Relaxed structures: Ti2Ni2GeSi3

A uniaxial stress strained Ti2Ni2GeSi3 along [100]. Positive strain is tensile. Indices refer to the conventional cell of the ordered crystal (Pm). The atoms and the rest of the lattice relaxed, so that the only stress is the imposed one.

Ti2Ni2GeSi3 (Pm), -2% uniaxial strain along [100], relaxed in PBE (VASP):
{"group": "Pm", "cell": {"a": 5.792, "b": 2.938, "c": 6.613, "beta": 90.44}, "sites": [["Ge", "1b", 0.3139, 0.5, 0.9206], ["Ni", "1a", 0.5189, 0, 0.6785], ["Ni", "1a", 0.9921, 0, 0.8113], ["Si", "1a", 0.1794, 0, 0.4877], ["Si", "1a", 0.6797, 0, 0.0192], ["Si", "1b", 0.8225, 0.5, 0.5758], ["Ti", "1b", 0.4986, 0.5, 0.3071], ["Ti", "1b", 0.9949, 0.5, 0.1998]]}

Ti2Ni2GeSi3 (Pm), -1% uniaxial strain along [100], relaxed in PBE (VASP):
{"group": "Pm", "cell": {"a": 5.852, "b": 2.92, "c": 6.595, "beta": 90.44}, "sites": [["Ge", "1b", 0.3139, 0.5, 0.9211], ["Ni", "1a", 0.5188, 0, 0.6779], ["Ni", "1a", 0.9921, 0, 0.8119], ["Si", "1a", 0.1795, 0, 0.4883], ["Si", "1a", 0.6801, 0, 0.0188], ["Si", "1b", 0.8222, 0.5, 0.5752], ["Ti", "1b", 0.4984, 0.5, 0.308], ["Ti", "1b", 0.995, 0.5, 0.1987]]}

Ti2Ni2GeSi3 (Pm), +1% uniaxial strain along [100], relaxed in PBE (VASP):
{"group": "Pm", "cell": {"a": 5.97, "b": 2.891, "c": 6.558, "beta": 90.38}, "sites": [["Ge", "1b", 0.3137, 0.5, 0.9221], ["Ni", "1a", 0.5182, 0, 0.6772], ["Ni", "1a", 0.9925, 0, 0.8128], ["Si", "1a", 0.1799, 0, 0.489], ["Si", "1a", 0.6811, 0, 0.018], ["Si", "1b", 0.8214, 0.5, 0.5745], ["Ti", "1b", 0.4985, 0.5, 0.3095], ["Ti", "1b", 0.9948, 0.5, 0.1969]]}

Ti2Ni2GeSi3 (Pm), +2% uniaxial strain along [100], relaxed in PBE (VASP):
{"group": "Pm", "cell": {"a": 6.029, "b": 2.879, "c": 6.538, "beta": 90.34}, "sites": [["Ge", "1b", 0.3135, 0.5, 0.9225], ["Ni", "1a", 0.518, 0, 0.6771], ["Ni", "1a", 0.9927, 0, 0.813], ["Si", "1a", 0.1802, 0, 0.4892], ["Si", "1a", 0.6815, 0, 0.0177], ["Si", "1b", 0.8209, 0.5, 0.5743], ["Ti", "1b", 0.4987, 0.5, 0.3101], ["Ti", "1b", 0.9945, 0.5, 0.1961]]}

Ti2Ni2GeSi3 (Pm), +2% uniaxial strain along [100], other dimensions held, relaxed in PBE (VASP):
{"group": "Pm", "cell": {"a": 6.029, "b": 2.905, "c": 6.577, "beta": 90.43}, "sites": [["Ge", "1b", 0.3133, 0.5, 0.9217], ["Ni", "1a", 0.5182, 0, 0.6775], ["Ni", "1a", 0.992, 0, 0.8123], ["Si", "1a", 0.1804, 0, 0.4889], ["Si", "1a", 0.6817, 0, 0.0183], ["Si", "1b", 0.8209, 0.5, 0.5749], ["Ti", "1b", 0.4987, 0.5, 0.31], ["Ti", "1b", 0.9949, 0.5, 0.1965]]}
